Relaxed structures: HfSn2Te3S2Se

Biaxial strain was applied to a sheet of HfSn2Te3S2Se in its plane. Positive strain is tensile. Only the atoms relaxed in the strained cells.

A sheet of HfSn2Te3S2Se, -1% biaxial strain in its plane, relaxed in PBE:
9
Lattice="10.5541 0.0989 0 -0.7099 3.7078 0 0 0 16.3367" pbc="T T F"
Te 0.7 2.056 6.398
Te 7.805 3.416 6.372
S 4.557 0.872 6.646
Sn 6.716 1.286 8.024
Sn 3.026 2.501 8.028
Hf 0.03 0.006 8.496
S 2.225 0.426 9.533
Se 9.1 1.742 9.862
Te 5.217 2.921 9.985

A sheet of HfSn2Te3S2Se, -0.5% biaxial strain in its plane, relaxed in PBE:
9
Lattice="10.6074 0.0994 0 -0.7135 3.7265 0 0 0 16.3367" pbc="T T F"
Te 0.7 2.066 6.406
Te 7.849 3.434 6.384
S 4.578 0.877 6.648
Sn 6.745 1.291 8.02
Sn 3.039 2.514 8.024
Hf 0.034 0.006 8.503
S 2.237 0.428 9.525
Se 9.152 1.752 9.858
Te 5.241 2.935 9.975

A sheet of HfSn2Te3S2Se, +0.5% biaxial strain in its plane, relaxed in PBE:
9
Lattice="10.714 0.1004 0 -0.7207 3.764 0 0 0 16.3367" pbc="T T F"
Te 0.701 2.085 6.42
Te 7.936 3.47 6.409
S 4.619 0.884 6.654
Sn 6.799 1.302 8.01
Sn 3.065 2.538 8.019
Hf 0.041 0.008 8.516
S 2.262 0.433 9.51
Se 9.262 1.773 9.85
Te 5.289 2.964 9.955

A sheet of HfSn2Te3S2Se, +1% biaxial strain in its plane, relaxed in PBE:
9
Lattice="10.7673 0.1009 0 -0.7243 3.7827 0 0 0 16.3367" pbc="T T F"
Te 0.701 2.095 6.427
Te 7.978 3.488 6.422
S 4.639 0.888 6.655
Sn 6.823 1.306 8.005
Sn 3.076 2.55 8.016
Hf 0.045 0.009 8.524
S 2.276 0.436 9.503
Se 9.32 1.785 9.847
Te 5.313 2.978 9.944
